Computed properties of GeC11 (P-6m2)

This crystal was built from SiC11 (P-6m2; itself made from C by substitution) by replacing Si by Ge.

Structure relaxed by rev-vdW-DF2 in the program VASP.

Computing times, on virtual CPUs of a shared server
Method | k-points | One run
rev-vdW-DF2 (VASP) | 15×15×2 | 2.7 min on 2 CPUs
r2SCAN+rVV10 (VASP) | 15×15×2 | 10 min on 2 CPUs
One run is the wall time to compute the 12-atom cell from scratch, at fixed geometry with those k-points, plus any analysis of its bands, orbitals and charges, which differs between methods.

A machine-learned potential finds that this structure, once disturbed, distorts and gains at least 761 meV per atom. The density of states is a broadened average over interpolated bands, and can be 20% or more from the value at the Fermi level itself. The formation energy's elemental references include diamond-cubic C.

The crystal is hexagonal (P-6m2). Its primitive cell in POSCAR format:
GeC11
1.0
2.6492 0 0
-1.3246 2.2943 0
0 0 20.4412
C Ge
11 1
Direct
0 0 0.8265
0 0 0
0.3333 0.6667 0.8266
0 0 0.1735
0 0 0.3365
0.3333 0.6667 0.1734
0.6667 0.3333 0.3365
0 0 0.5
0 0 0.6635
0.3333 0.6667 0.5
0.6667 0.3333 0.6635
0.6667 0.3333 0

Method | Formation energy (eV/atom) | Volume per atom (Å³) | Density of states within 0.4 eV of E_F (states/eV per atom)
rev-vdW-DF2 | 0.938 | 10.35 | 0.04

It has no band gap in rev-vdW-DF2, and the states at the Fermi level are mainly C p.

In rev-vdW-DF2 it is unstable against its elements.